Relaxed structures: Ga5AlAs6

Biaxial strain was applied to Ga5AlAs6 in the (0001) plane. Positive strain is tensile. The atoms and the rest of the lattice relaxed, so that the only stress is the imposed one.

Ga5AlAs6 (R3), relaxed in PBE (GPAW):
{"group": "R3", "cell": {"a": 7.036, "c": 20.077}, "sites": [["Al", "3a", 0, 0, 0.3335], ["As", "3a", 0, 0, 0.2093], ["As", "3a", 0, 0, 0.5421], ["As", "3a", 0, 0, 0.8751], ["As", "9b", 0.0014, 0.3346, 0.0418], ["Ga", "3a", 0, 0, 0.6669], ["Ga", "3a", 0, 0, 0], ["Ga", "9b", 0.0001, 0.333, 0.1666]]}

Ga5AlAs6 (R3), +1.2% biaxial strain in the (0001) plane, relaxed in PBE (GPAW):
{"group": "R3", "cell": {"a": 7.121, "c": 19.986}, "sites": [["Al", "3a", 0, 0, 0.666], ["As", "3a", 0, 0, 0.1252], ["As", "3a", 0, 0, 0.4583], ["As", "3a", 0, 0, 0.791], ["As", "9b", 0.0002, 0.3321, 0.6252], ["Ga", "3a", 0, 0, 0.3328], ["Ga", "3a", 0, 0, 0.9997], ["Ga", "9b", 0.0005, 0.3338, 0.4997]]}

Ga5AlAs6 (R3), +2.4% biaxial strain in the (0001) plane, relaxed in PBE (GPAW):
{"group": "R3", "cell": {"a": 7.205, "c": 19.902}, "sites": [["Al", "3a", 0, 0, 0.6656], ["As", "3a", 0, 0, 0.1256], ["As", "3a", 0, 0, 0.4587], ["As", "3a", 0, 0, 0.7913], ["As", "9b", 0.0002, 0.3321, 0.6256], ["Ga", "3a", 0, 0, 0.3325], ["Ga", "3a", 0, 0, 0.9994], ["Ga", "9b", 0.0005, 0.3338, 0.4994]]}

Ga5AlAs6 (R3), +3.6% biaxial strain in the (0001) plane, relaxed in PBE (GPAW):
{"group": "R3", "cell": {"a": 7.29, "c": 19.823}, "sites": [["Al", "3a", 0, 0, 0.3348], ["As", "3a", 0, 0, 0.2085], ["As", "3a", 0, 0, 0.5409], ["As", "3a", 0, 0, 0.8741], ["As", "9b", 0.0013, 0.3345, 0.0407], ["Ga", "3a", 0, 0, 0.0009], ["Ga", "3a", 0, 0, 0.6677], ["Ga", "9b", 0, 0.3328, 0.1676]]}

Ga5AlAs6 (R3), +3.6% biaxial strain in the (0001) plane, other dimensions held, relaxed in PBE (GPAW):
{"group": "R3", "cell": {"a": 7.29, "c": 20.077}, "sites": [["Al", "3a", 0, 0, 0.3344], ["As", "3a", 0, 0, 0.2087], ["As", "3a", 0, 0, 0.5413], ["As", "3a", 0, 0, 0.8744], ["As", "9b", 0.0014, 0.3346, 0.0411], ["Ga", "3a", 0, 0, 0.0006], ["Ga", "3a", 0, 0, 0.6675], ["Ga", "9b", 0.0001, 0.3329, 0.1673]]}
